Relaxed structures: CaCu2Al

In CaCu2Al, every Cu atom was replaced by Li, Ag or Au. Each began in the structure of CaCu2Al, and the atoms and the lattice relaxed within its symmetry.

CaCu2Al (P63/mmc), relaxed in PBEsol (Quantum ESPRESSO):
{"group": "P6_3/mmc", "cell": {"a": 4.193, "c": 9.782}, "sites": [["Al", "2a", 0, 0, 0], ["Ca", "2c", "1/3", "2/3", 0.25], ["Cu", "4f", "1/3", "2/3", 0.541]]}

CaLi2Al (P63/mmc), relaxed in PBEsol (Quantum ESPRESSO):
{"group": "P6_3/mmc", "cell": {"a": 4.694, "c": 9.244}, "sites": [["Al", "2a", 0, 0, 0], ["Ca", "2c", "1/3", "2/3", 0.25], ["Li", "4f", "1/3", "2/3", 0.5681]]}

CaAg2Al (P63/mmc), relaxed in PBEsol (Quantum ESPRESSO):
{"group": "P6_3/mmc", "cell": {"a": 4.528, "c": 9.299}, "sites": [["Ag", "4f", "1/3", "2/3", 0.5735], ["Al", "2a", 0, 0, 0], ["Ca", "2c", "1/3", "2/3", 0.25]]}

CaAu2Al (P63/mmc), relaxed in PBEsol (Quantum ESPRESSO):
{"group": "P6_3/mmc", "cell": {"a": 4.455, "c": 9.355}, "sites": [["Al", "2a", 0, 0, 0], ["Au", "4f", "1/3", "2/3", 0.5761], ["Ca", "2c", "1/3", "2/3", 0.25]]}

CaAu2Al (P63/mmc), held on the lattice of CaCu2Al, relaxed in r2SCAN (VASP):
{"group": "P6_3/mmc", "cell": {"a": 4.218, "c": 10.006}, "sites": [["Al", "2a", 0, 0, 0], ["Au", "4f", "1/3", "2/3", 0.5776], ["Ca", "2c", "1/3", "2/3", 0.25]]}

CaAu2Al (P63/mmc), held on the lattice of CaCu2Al, relaxed in PBEsol (Quantum ESPRESSO):
{"group": "P6_3/mmc", "cell": {"a": 4.193, "c": 9.784}, "sites": [["Al", "2a", 0, 0, 0], ["Au", "4f", "1/3", "2/3", 0.5809], ["Ca", "2c", "1/3", "2/3", 0.25]]}
